Relaxed structures from a DFT study of interstitial Mo in Y3Al5O12 (Ia-3d)

They can include metastable forms and reference structures, such as a clean host or a free molecule. Learned potentials proposed many of the starting structures, and made any amorphous part.

A periodic cell (Al40MoO96Y24, charge +4, atomic moments summing to 1.8 μB), relaxed in r2SCAN:
161
Lattice="0 0 -12.0104 0 12.0104 0 12.0104 0 0" pbc="T T T"
Al 5.991 0.024 -12
Al 9.016 1.522 -11.967
Al 3.007 10.509 -12.005
O 0.617 7.81 -11.672
O 5.365 1.805 -11.629
O 6.613 4.227 -11.621
O 7.773 0.412 -11.394
O 4.215 5.623 -11.389
O 10.22 6.393 -11.407
O 1.779 11.665 -11.397
O 11.415 10.376 -11.249
O 2.392 3.349 -10.784
O 8.36 8.617 -10.804
O 3.596 9.378 -10.78
O 9.612 2.687 -10.742
Y 0.033 3.123 -10.677
Al 5.954 3.03 -10.511
Al 0.091 8.912 -10.468
Y 5.992 9.006 -10.5
O 0.332 5.437 -10.264
O 11.636 0.739 -10.186
O 6.354 6.601 -10.204
O 5.678 11.398 -10.214
O 9.228 10.738 -9.689
Al 10.853 11.204 -9.704
O 3.425 1.177 -9.609
O 8.655 4.818 -9.578
O 2.666 7.202 -9.62
O 7.153 2.418 -9.37
O 4.739 3.645 -9.355
O 10.812 8.449 -9.363
O 1.259 9.578 -9.338
Al 3.072 2.912 -9.057
Al 1.461 6.099 -9.092
Al 8.819 3.082 -9.046
Y 4.531 6.008 -9.018
Al 7.488 6.018 -8.988
Y 10.466 6.074 -9.022
Al 3.054 8.978 -8.982
Al 8.925 8.98 -8.997
Y 1.674 11.894 -9.035
Al 4.577 11.989 -8.99
Y 7.528 12.003 -8.995
O 1.186 2.258 -8.632
O 11.064 3.61 -8.575
O 4.794 8.368 -8.627
O 7.194 9.606 -8.617
O 9.373 1.335 -8.417
O 2.24 4.634 -8.407
O 8.626 7.227 -8.399
O 3.445 10.769 -8.385
Mo 11.235 1.501 -8.239
O 11.581 11.403 -8.053
O 5.656 0.626 -7.773
Al 0.702 3.795 -7.841
O 6.368 5.379 -7.789
O 0.356 6.573 -7.806
Y 5.969 3 -7.471
Y 0.019 8.939 -7.46
Al 5.995 8.991 -7.487
O 3.527 2.654 -7.229
O 8.406 3.371 -7.225
O 2.403 8.621 -7.214
O 9.624 9.374 -7.241
O 4.19 6.328 -6.65
O 1.741 0.314 -6.608
O 10.247 5.64 -6.619
O 7.798 11.652 -6.621
O 11.433 1.671 -6.378
O 6.602 7.773 -6.366
O 5.398 10.216 -6.364
O 0.685 4.277 -6.22
Al 2.963 1.481 -6.009
Al 9.034 4.505 -6.012
Al 6.016 5.997 -5.999
Al 3.018 7.493 -5.999
Y 8.986 7.507 -5.98
Y 3.043 10.484 -5.974
Al 9.017 10.509 -6.029
Al 5.987 11.995 -6
Y 8.864 1.502 -5.86
Al 12.003 6.034 -5.919
Y 3.076 4.51 -5.829
Al 0.041 11.932 -5.821
O 6.594 1.789 -5.613
O 5.396 4.208 -5.615
O 11.404 7.786 -5.619
O 0.573 10.196 -5.65
O 4.199 0.367 -5.421
O 7.805 5.624 -5.404
O 1.799 6.398 -5.355
O 10.231 11.646 -5.405
O 2.389 2.591 -4.768
O 9.627 3.359 -4.795
O 3.615 8.629 -4.785
O 8.409 9.39 -4.799
Al 5.995 3.002 -4.47
Y 12 3.008 -4.523
Y 6.014 9.002 -4.492
Al 11.993 8.997 -4.482
O 0.364 0.586 -4.152
O 11.622 5.407 -4.188
O 5.623 6.598 -4.221
O 6.363 11.413 -4.219
O 8.618 1.214 -3.588
O 3.375 4.782 -3.58
O 9.371 7.24 -3.596
O 2.616 10.787 -3.609
O 4.777 2.39 -3.354
O 7.226 3.6 -3.359
O 10.793 9.636 -3.363
O 1.198 8.413 -3.348
Al 7.475 0.002 -2.99
Y 10.477 0.004 -2.967
Al 2.994 2.98 -2.985
Al 9.005 3.017 -2.981
Y 1.494 6.008 -2.987
Al 4.507 6.01 -2.984
Y 7.497 6.011 -3.009
Al 10.492 6.023 -2.989
Al 3.008 9.007 -3
Al 9.004 9.017 -3.011
Al 1.505 11.985 -2.952
Y 4.501 12.008 -3.001
O 10.778 2.377 -2.65
O 1.209 3.614 -2.671
O 7.227 8.415 -2.618
O 4.781 9.616 -2.631
O 2.623 1.198 -2.36
O 9.369 4.798 -2.393
O 3.365 7.222 -2.387
O 8.621 10.806 -2.39
O 6.359 0.615 -1.772
O 5.637 5.398 -1.776
O 11.632 6.646 -1.788
O 0.349 11.37 -1.736
Al 11.994 3.024 -1.57
Y 6.007 3.006 -1.496
Y 0.013 9.007 -1.526
Al 5.989 9.004 -1.502
O 8.428 2.636 -1.193
O 3.591 3.372 -1.211
O 9.655 8.686 -1.185
O 2.383 9.392 -1.209
O 1.775 5.635 -0.592
O 7.79 6.384 -0.609
O 4.217 11.642 -0.585
O 10.236 0.349 -0.521
O 0.603 1.827 -0.417
O 11.389 4.244 -0.438
O 5.392 7.792 -0.361
O 6.586 10.232 -0.371
Al 0.051 0.09 -0.067
Y 8.835 10.504 -0.07
Y 3.046 1.502 -0.041
Al 3 4.506 -0.001
Y 8.98 4.53 -0.037
Al 6.005 6.007 -0.003
Al 11.987 6.035 -0.049
Y 3.047 7.507 -0.043
Al 9.004 7.521 -0.012

A periodic cell (Al40MoO96Y24, charge +2, atomic moments summing to 1.8 μB), relaxed in r2SCAN:
161
Lattice="0 0 -12.0104 0 12.0104 0 12.0104 0 0" pbc="T T T"
Al 5.994 0.021 -12.009
Al 9.017 1.498 -11.994
Al 3.001 4.493 -12.004
O 0.639 7.756 -11.701
O 5.375 1.8 -11.645
O 6.615 4.219 -11.646
O 7.774 0.389 -11.426
O 4.22 5.619 -11.408
O 10.238 6.385 -11.4
O 1.81 11.634 -11.445
O 11.407 10.248 -11.348
O 9.602 2.635 -10.763
O 2.39 3.357 -10.778
O 8.359 8.593 -10.824
O 3.628 9.361 -10.806
Y 0.03 3.059 -10.552
Al 5.972 3.023 -10.521
Al 0.111 8.836 -10.485
Y 5.992 8.992 -10.509
O 11.695 0.579 -10.343
O 0.352 5.398 -10.212
O 6.363 6.596 -10.226
O 5.66 11.406 -10.231
Al 10.881 11.101 -9.789
O 9.23 10.71 -9.744
O 3.402 1.205 -9.603
O 8.65 4.806 -9.601
O 2.636 7.191 -9.621
O 7.171 2.436 -9.386
O 4.767 3.619 -9.373
O 10.814 8.429 -9.379
O 1.294 9.532 -9.401
Y 1.657 11.89 -9.083
Al 4.564 0.001 -9.003
Al 3.025 2.992 -9.005
Al 8.883 3.056 -9.003
Al 1.503 5.995 -9.002
Y 4.5 5.982 -9.01
Al 7.489 6.006 -9.006
Y 10.496 6.025 -9
Al 3.05 8.959 -9.004
Al 8.933 8.962 -9.019
Y 7.546 12.005 -8.997
O 1.163 2.34 -8.609
O 10.822 3.527 -8.57
O 4.793 8.37 -8.634
O 7.197 9.591 -8.633
Mo 11.156 1.291 -8.409
O 2.583 4.749 -8.388
O 8.636 7.212 -8.41
O 3.437 10.773 -8.406
O 9.179 1.31 -8.289
O 11.649 11.209 -8.173
O 5.661 0.615 -7.783
O 6.363 5.407 -7.79
O 0.37 6.618 -7.792
Y 5.989 3.004 -7.497
Y 0.033 8.974 -7.49
Al 5.992 8.998 -7.497
Al 0.143 3.221 -7.418
O 9.61 9.378 -7.26
O 3.576 2.632 -7.216
O 8.356 3.442 -7.197
O 2.41 8.642 -7.214
O 1.738 0.355 -6.617
O 10.248 5.642 -6.606
O 4.219 6.377 -6.609
O 7.781 11.63 -6.587
O 11.455 1.874 -6.35
O 6.618 7.799 -6.365
O 5.383 10.219 -6.375
O 0.69 4.329 -6.267
Al 2.974 1.498 -6.004
Y 8.908 1.532 -5.958
Y 3.041 4.524 -5.952
Al 9.009 4.535 -5.985
Al 6.011 6.016 -6.001
Al 0.013 6.068 -5.959
Al 3.022 7.518 -5.993
Y 9.002 7.526 -6.001
Y 3.023 10.503 -5.996
Al 9.036 10.524 -6.043
Al 5.997 12.002 -6.008
Al 0.051 0.027 -5.853
O 0.572 10.253 -5.654
O 6.597 1.788 -5.622
O 5.4 4.225 -5.629
O 11.407 7.821 -5.626
O 10.264 11.686 -5.475
O 4.197 0.369 -5.416
O 7.798 5.665 -5.383
O 1.799 6.426 -5.361
O 2.374 2.622 -4.782
O 9.614 3.389 -4.778
O 3.611 8.657 -4.782
O 8.439 9.403 -4.804
Al 5.995 3.01 -4.495
Y 11.99 3.055 -4.454
Y 6.011 9.018 -4.504
Al 12.002 9.037 -4.497
O 0.366 0.621 -4.153
O 11.633 5.426 -4.202
O 5.629 6.621 -4.215
O 6.354 11.409 -4.221
O 8.635 1.215 -3.605
O 3.371 4.79 -3.603
O 9.381 7.242 -3.605
O 2.618 10.799 -3.609
O 4.778 2.4 -3.372
O 7.221 3.605 -3.37
O 1.194 8.428 -3.358
O 10.797 9.653 -3.366
Y 4.501 0.006 -3.006
Al 7.483 0.011 -3.014
Y 10.479 0.013 -2.982
Al 2.999 3.002 -3
Al 9.001 3.017 -2.99
Y 1.503 6.014 -3
Al 4.504 6.009 -3.001
Y 7.501 6.013 -3.005
Al 10.499 6.024 -2.993
Al 3.003 9.013 -3.002
Al 9.012 9.017 -3.025
Al 1.51 12.004 -2.966
O 10.788 2.397 -2.623
O 1.209 3.631 -2.641
O 7.23 8.42 -2.632
O 4.78 9.615 -2.633
O 2.629 1.214 -2.376
O 9.377 4.799 -2.394
O 3.363 7.223 -2.399
O 8.617 10.803 -2.413
O 6.366 0.616 -1.791
O 5.635 5.398 -1.791
O 11.639 6.625 -1.787
O 0.361 11.37 -1.763
Y 6.007 3.007 -1.505
Al 12.006 3.033 -1.518
Y 0.007 9 -1.517
Al 5.99 8.996 -1.512
O 8.423 2.63 -1.208
O 3.601 3.37 -1.214
O 9.648 8.66 -1.211
O 2.389 9.374 -1.217
O 10.229 0.325 -0.581
O 1.782 5.612 -0.602
O 7.802 6.367 -0.621
O 4.229 11.642 -0.613
O 0.626 1.82 -0.415
O 11.389 4.228 -0.382
O 5.399 7.78 -0.379
O 6.584 10.223 -0.383
Al 0.067 0.081 -0.096
Y 8.837 10.484 -0.092
Y 3.039 1.506 -0.014
Y 9.001 4.503 -0.005
Al 6.011 5.998 -0.006
Al 12.007 5.99 -0.025
Y 3.036 7.483 -0.026
Al 9.018 7.496 -0.02
Al 3.036 10.493 -0.019

A periodic cell (Al40MoO96Y24), relaxed in r2SCAN:
161
Lattice="0 0 -12.0104 0 12.0104 0 12.0104 0 0" pbc="T T T"
Y 3 7.506 -12.008
O 0.616 7.796 -11.661
O 11.388 10.166 -11.689
O 1.797 11.708 -11.681
O 5.478 1.779 -11.631
O 6.606 4.224 -11.646
O 7.796 0.349 -11.395
O 4.234 5.652 -11.411
O 10.216 6.398 -11.402
O 9.535 2.624 -10.787
O 2.675 3.306 -10.804
O 8.394 8.63 -10.787
O 3.594 9.395 -10.799
Mo 1.502 1.503 -10.51
Al 6.026 3.015 -10.497
Y 11.709 3.304 -10.509
Y 6.005 9.008 -10.509
Al 11.998 8.987 -10.521
O 11.709 0.329 -10.214
O 0.379 5.478 -10.231
O 6.383 6.619 -10.231
O 5.618 11.419 -10.22
O 8.616 4.797 -9.615
O 2.654 7.217 -9.623
O 9.362 10.78 -9.608
O 7.218 2.387 -9.358
O 10.789 8.408 -9.372
O 1.224 9.534 -9.387
O 3.305 1.206 -9.336
O 4.848 3.625 -9.329
Y 7.507 0.003 -9.012
Al 8.961 3.008 -8.98
Al 1.514 6.026 -8.995
Y 4.529 6.022 -9.001
Al 7.502 6.018 -9.008
Y 10.486 6.04 -9.001
Al 3.031 8.96 -9.002
Al 8.997 9.01 -9.002
Al 4.503 11.987 -8.962
Al 10.511 11.965 -8.985
Al 3.081 3.08 -8.93
O 1.207 2.674 -8.705
Y 1.502 11.707 -8.705
O 4.811 8.366 -8.641
O 7.21 9.618 -8.639
O 10.693 3.655 -8.539
O 9.395 1.212 -8.418
O 2.682 4.847 -8.385
O 8.631 7.229 -8.399
O 3.473 10.692 -8.355
O 5.652 0.599 -7.778
O 6.385 5.417 -7.782
O 0.365 6.606 -7.786
O 11.541 11.358 -7.69
Y 6.023 3.008 -7.482
Al 11.987 3.048 -7.508
Al 6.007 9.003 -7.502
Y 12.004 8.973 -7.483
O 3.626 2.681 -7.163
O 8.366 3.369 -7.2
O 2.395 8.615 -7.213
O 9.6 9.364 -7.211
O 10.215 5.649 -6.597
O 4.229 6.385 -6.593
O 7.805 11.641 -6.616
O 1.779 0.379 -6.532
O 11.42 1.79 -6.393
O 0.6 4.233 -6.359
O 6.619 7.792 -6.372
O 5.414 10.214 -6.361
Al 3.016 1.514 -5.985
Y 9.009 1.501 -6.006
Y 3.009 4.529 -5.988
Al 9.004 4.508 -6.005
Al 6.011 6.01 -6
Al 12.005 6.003 -5.994
Al 3.003 7.501 -5.993
Y 9.001 7.506 -5.998
Y 3.01 10.486 -5.97
Al 9.007 10.505 -6.001
Al 6.017 12.004 -6.008
Al 11.983 12.005 -5.958
O 6.62 1.779 -5.628
O 5.418 4.228 -5.625
O 11.402 7.784 -5.627
O 0.608 10.216 -5.613
O 4.225 0.365 -5.405
O 7.793 5.638 -5.392
O 1.779 6.382 -5.391
O 10.203 11.644 -5.363
O 2.388 2.653 -4.793
O 9.619 3.372 -4.802
O 3.612 8.63 -4.781
O 8.395 9.375 -4.79
Y 0.004 3 -4.504
Al 6.018 3.002 -4.509
Al 0 8.995 -4.498
Y 6.013 9 -4.504
O 0.35 0.616 -4.214
O 11.642 5.395 -4.206
O 5.639 6.619 -4.218
O 6.383 11.402 -4.226
O 8.631 1.223 -3.617
O 3.369 4.81 -3.645
O 9.375 7.221 -3.616
O 2.639 10.789 -3.603
O 4.797 2.395 -3.395
O 7.229 3.611 -3.381
O 1.224 8.394 -3.38
O 10.785 9.596 -3.382
Al 7.512 0 -3.015
Al 3.009 3.03 -3.05
Al 9.011 3.009 -3.014
Y 1.502 6.005 -3.003
Al 4.509 6.006 -3.007
Y 7.507 6.012 -3.01
Al 10.505 6.01 -3.003
Al 3.009 8.996 -3
Al 9.003 9.003 -3.008
Al 1.49 11.998 -3.023
Y 4.527 12.004 -3.037
Y 10.485 12.005 -3.019
O 10.78 2.403 -2.649
O 1.212 3.593 -2.615
O 7.221 8.395 -2.635
O 4.799 9.6 -2.647
O 2.624 1.223 -2.476
O 9.364 4.799 -2.411
O 3.372 7.209 -2.393
O 8.629 10.785 -2.414
O 6.398 0.608 -1.795
O 5.65 5.413 -1.796
O 11.645 6.647 -1.808
O 0.322 11.389 -1.844
Y 6.041 3.01 -1.524
Al 11.965 3.026 -1.5
Al 6.01 9.007 -1.506
Y 12.005 8.991 -1.526
O 3.656 3.472 -1.318
O 8.408 2.638 -1.222
O 9.596 8.628 -1.226
O 2.403 9.362 -1.23
O 4.321 11.542 -0.652
O 10.166 0.322 -0.622
O 1.791 5.618 -0.591
O 7.785 6.383 -0.609
O 11.358 4.321 -0.47
O 5.395 7.804 -0.369
O 6.647 10.203 -0.367
Y 3.304 1.502 -0.302
O 0.329 1.797 -0.303
Al 11.933 11.933 -0.077
Al 8.987 1.489 -0.013
Al 3.049 4.503 -0.023
Y 8.973 4.527 -0.007
Al 6.003 6.017 -0.006
Al 12.005 6.053 -0.028
Al 8.996 7.512 0
Al 3.026 10.511 -0.045
Y 8.991 10.484 -0.006
Al 6.053 11.983 -0.006

A periodic cell (Al40MoO96Y24, charge +6), relaxed in r2SCAN:
161
Lattice="0 0 -12.0104 0 12.0104 0 12.0104 0 0" pbc="T T T"
Al 12 0.039 -11.989
Y 2.991 1.518 -12
Al 3.071 4.498 -11.975
Al 3.005 10.56 -12.003
Y 8.891 4.303 -11.859
Al 0.284 5.938 -11.841
O 6.606 4.234 -11.653
O 11.363 10.202 -11.651
O 5.409 1.799 -11.641
O 0.574 7.761 -11.641
O 9.935 6.472 -11.538
O 7.8 0.349 -11.414
O 4.271 5.663 -11.369
O 1.763 11.659 -11.407
Al 8.234 7.203 -11.236
O 9.635 2.569 -10.77
O 2.377 3.416 -10.777
O 8.336 8.809 -10.755
O 3.592 9.409 -10.798
Y 0.013 2.961 -10.469
Al 5.985 3 -10.501
Al 11.967 8.991 -10.505
Y 5.905 9.21 -10.504
O 6.749 6.598 -10.388
O 11.638 0.624 -10.215
O 5.634 11.442 -10.223
O 0.323 5.454 -10.124
O 3.364 1.238 -9.617
O 8.712 4.771 -9.616
O 2.619 7.225 -9.636
O 9.39 10.845 -9.613
O 7.237 2.442 -9.379
O 4.781 3.634 -9.381
O 10.757 8.351 -9.382
O 1.173 9.596 -9.372
Y 1.504 0.004 -9.004
Al 4.492 0.032 -8.999
Y 7.508 0.036 -8.997
Al 10.521 0.029 -8.988
Al 2.995 3.004 -8.998
Al 9.03 2.968 -8.951
Al 7.521 5.87 -8.951
Al 1.528 6.035 -8.959
Y 4.464 5.992 -9.002
Al 2.973 9.019 -9.013
Al 9.028 9.132 -9.03
Y 10.544 5.975 -8.872
O 4.778 8.372 -8.703
O 1.209 2.388 -8.637
O 10.793 3.651 -8.57
O 7.208 9.621 -8.601
O 8.628 7.179 -8.506
O 9.389 1.237 -8.362
O 2.642 4.813 -8.382
O 3.374 10.795 -8.418
O 5.64 0.627 -7.793
O 6.342 5.398 -7.807
O 11.638 11.407 -7.777
O 0.369 6.618 -7.729
Al 0.012 2.963 -7.488
Y 5.971 2.953 -7.504
Y 0.007 9.065 -7.502
Al 5.912 9.059 -7.544
O 9.627 9.393 -7.257
O 3.611 2.634 -7.213
O 8.401 3.43 -7.208
O 2.39 8.638 -7.23
O 4.214 6.367 -6.663
O 1.774 0.382 -6.595
O 7.803 11.66 -6.616
O 0.665 4.188 -6.406
O 6.47 7.801 -6.424
O 5.362 10.252 -6.389
O 11.383 1.803 -6.333
Y 8.619 7.636 -6.328
O 10.117 5.788 -6.245
Al 0.346 5.917 -6.071
Al 0 0.018 -5.993
Al 6.001 0.011 -6.002
Al 2.996 1.505 -5.988
Y 9.012 1.499 -6
Y 3.084 4.464 -5.971
Al 5.907 5.999 -6.018
Al 3.065 7.54 -6.026
Y 2.995 10.542 -6.008
Al 9.033 10.548 -6.035
Al 8.886 4.498 -5.927
O 6.637 1.791 -5.624
O 5.415 4.216 -5.625
O 0.594 10.216 -5.636
O 4.219 0.385 -5.386
O 7.706 5.705 -5.394
O 1.909 6.386 -5.38
O 11.395 7.743 -5.425
O 10.233 11.641 -5.377
O 8.408 9.342 -4.878
O 2.39 2.634 -4.763
O 3.615 8.665 -4.792
O 9.567 3.453 -4.703
Al 10.539 6.449 -4.557
Y 0.037 2.984 -4.469
Al 6.017 2.989 -4.496
Y 5.919 9.06 -4.514
Al 0.044 9.082 -4.437
O 11.816 5.376 -4.274
O 0.359 0.626 -4.194
O 5.551 6.623 -4.247
O 6.372 11.381 -4.224
O 8.642 1.182 -3.613
O 3.349 4.792 -3.594
O 2.614 10.803 -3.594
O 9.4 7.18 -3.461
O 4.799 2.417 -3.367
O 7.259 3.628 -3.355
O 1.224 8.391 -3.332
O 10.792 9.617 -3.319
Y 7.348 5.961 -3.135
Al 8.935 9.132 -3.127
Al 1.519 0.045 -2.997
Y 4.495 0.013 -3.002
Y 10.528 0.012 -2.992
Al 8.976 2.871 -3.019
Al 3.005 3.003 -2.979
Y 1.54 5.972 -2.982
Al 4.448 6.026 -3.012
Al 3.021 9.024 -3.007
Al 7.485 12 -3.011
O 7.225 8.414 -2.703
O 10.759 2.494 -2.595
O 1.218 3.645 -2.589
O 4.785 9.61 -2.621
O 2.642 1.244 -2.374
O 3.361 7.237 -2.366
O 8.629 10.786 -2.406
O 9.398 5.069 -2.135
O 6.384 0.636 -1.798
O 5.608 5.408 -1.828
O 0.394 11.444 -1.769
O 11.634 6.698 -1.689
Y 5.968 2.957 -1.506
Al 11.993 3.082 -1.466
Mo 9.88 6.685 -1.461
Al 6.029 9.014 -1.521
Y 0.188 9.208 -1.472
O 9.569 8.485 -1.357
O 8.435 2.629 -1.21
O 3.645 3.389 -1.195
O 2.418 9.406 -1.202
O 7.814 6.433 -0.754
O 10.229 0.34 -0.63
O 1.873 5.651 -0.583
O 4.222 11.671 -0.6
O 0.557 1.84 -0.351
O 6.611 10.25 -0.406
O 11.426 4.352 -0.31
O 5.469 7.795 -0.34
Al 5.924 5.963 -0.098
Al 6.003 0.031 -0.022
Al 9.031 1.444 -0.002
Y 3.072 7.56 0
Y 8.982 10.514 -0.027

A periodic cell (Al40MoO96Y24, charge +1, atomic moments summing to 0.9 μB), relaxed in r2SCAN:
161
Lattice="0 0 -12.0104 0 12.0104 0 12.0104 0 0" pbc="T T T"
Al 5.996 0.018 -12.006
Al 9.017 1.497 -11.995
Al 3 4.495 -12.009
Y 9.005 4.495 -12.008
O 5.378 1.8 -11.651
O 6.606 4.221 -11.652
O 0.624 7.768 -11.701
O 1.815 11.634 -11.468
O 7.775 0.386 -11.428
O 4.219 5.625 -11.416
O 10.232 6.377 -11.404
O 11.38 10.265 -11.333
O 9.597 2.63 -10.764
O 2.403 3.364 -10.783
O 8.352 8.579 -10.827
O 3.639 9.363 -10.808
Y 0.032 3.04 -10.523
Al 5.963 3.026 -10.524
Al 0.084 8.852 -10.481
Y 5.992 8.996 -10.508
O 11.737 0.591 -10.362
O 0.359 5.413 -10.217
O 6.362 6.592 -10.227
O 5.65 11.403 -10.232
O 9.215 10.688 -9.751
Al 10.847 11.17 -9.759
O 3.414 1.214 -9.61
O 8.642 4.797 -9.61
O 2.647 7.19 -9.628
O 7.157 2.447 -9.392
O 4.765 3.63 -9.374
O 10.801 8.392 -9.378
O 1.3 9.503 -9.417
Y 1.592 11.941 -9.057
Al 3.025 2.994 -9.003
Al 8.886 3.036 -8.995
Al 1.508 6 -9.004
Y 4.501 5.985 -9.008
Al 7.488 5.996 -9.008
Y 10.499 6.005 -8.995
Al 8.937 8.946 -9.02
Al 3.042 8.973 -9.006
Al 4.545 12.005 -9.003
Y 7.546 12.001 -8.987
O 1.212 2.39 -8.605
O 10.807 3.565 -8.558
O 4.791 8.372 -8.634
O 7.195 9.578 -8.634
Mo 11.189 1.311 -8.422
O 2.602 4.767 -8.382
O 8.632 7.199 -8.404
O 3.424 10.775 -8.388
O 9.12 1.31 -8.287
O 11.654 11.14 -8.173
O 5.654 0.605 -7.782
O 6.36 5.411 -7.787
O 0.376 6.606 -7.787
Y 5.991 2.999 -7.502
Y 0.037 8.984 -7.505
Al 5.989 8.996 -7.495
Al 0.143 3.224 -7.429
O 9.597 9.369 -7.257
O 3.595 2.636 -7.207
O 8.345 3.459 -7.195
O 2.411 8.635 -7.213
O 1.746 0.365 -6.594
O 10.246 5.649 -6.593
O 4.221 6.382 -6.601
O 7.778 11.619 -6.576
O 6.616 7.798 -6.362
O 5.386 10.216 -6.369
O 11.458 1.885 -6.335
O 0.69 4.329 -6.267
Al 2.984 1.503 -5.998
Y 8.936 1.527 -6
Y 3.043 4.527 -5.958
Al 9.008 4.536 -5.981
Al 6.012 6.016 -5.999
Al 0.015 6.07 -5.961
Al 3.022 7.521 -5.989
Y 9.004 7.526 -6.002
Y 3.017 10.509 -6.015
Al 9.037 10.521 -6.041
Al 6 12.001 -6.006
Al 0.047 0.035 -5.871
O 0.577 10.257 -5.652
O 6.602 1.785 -5.627
O 5.406 4.227 -5.627
O 11.409 7.824 -5.625
O 10.266 11.676 -5.464
O 4.203 0.369 -5.409
O 7.797 5.667 -5.378
O 1.802 6.427 -5.356
O 2.383 2.63 -4.78
O 9.612 3.389 -4.779
O 3.611 8.661 -4.78
O 8.44 9.4 -4.799
Al 6.002 3.007 -4.501
Y 11.989 3.056 -4.456
Y 6.012 9.02 -4.503
Al 12.004 9.042 -4.501
O 0.364 0.624 -4.154
O 11.634 5.43 -4.2
O 5.63 6.625 -4.212
O 6.356 11.405 -4.215
O 8.636 1.215 -3.605
O 3.372 4.793 -3.603
O 9.381 7.241 -3.601
O 2.62 10.799 -3.602
O 4.783 2.401 -3.375
O 7.221 3.606 -3.371
O 1.195 8.432 -3.357
O 10.797 9.649 -3.366
Y 4.502 0.006 -3.005
Al 7.488 0.011 -3.014
Y 10.479 0.018 -2.99
Al 3.001 3.003 -2.999
Al 9.002 3.013 -2.996
Y 1.502 6.016 -2.997
Al 4.504 6.011 -3.001
Y 7.502 6.012 -3.004
Al 10.5 6.023 -2.992
Al 3.004 9.016 -3.001
Al 9.014 9.017 -3.022
Al 1.508 12.006 -2.969
O 10.789 2.402 -2.621
O 1.212 3.637 -2.638
O 7.232 8.419 -2.63
O 4.784 9.614 -2.632
O 2.632 1.215 -2.383
O 9.376 4.798 -2.398
O 3.365 7.225 -2.401
O 8.62 10.802 -2.413
O 6.37 0.616 -1.792
O 5.635 5.399 -1.793
O 11.638 6.625 -1.786
O 0.356 11.367 -1.768
Y 6.007 3.005 -1.507
Al 12.006 3.038 -1.513
Y 0.009 9.004 -1.514
Al 5.992 8.996 -1.51
O 8.421 2.629 -1.21
O 3.603 3.372 -1.218
O 9.648 8.657 -1.209
O 2.394 9.375 -1.215
O 10.229 0.328 -0.584
O 1.781 5.619 -0.603
O 7.8 6.363 -0.625
O 4.236 11.642 -0.618
O 0.64 1.82 -0.431
O 11.382 4.229 -0.38
O 5.401 7.781 -0.379
O 6.588 10.221 -0.383
Al 0.077 0.082 -0.095
Y 8.848 10.48 -0.083
Y 3.037 1.504 -0.004
Al 6.008 5.999 -0.007
Al 12.003 5.989 -0.018
Y 3.029 7.491 -0.018
Al 9.016 7.49 -0.021
Al 3.04 10.497 -0.016
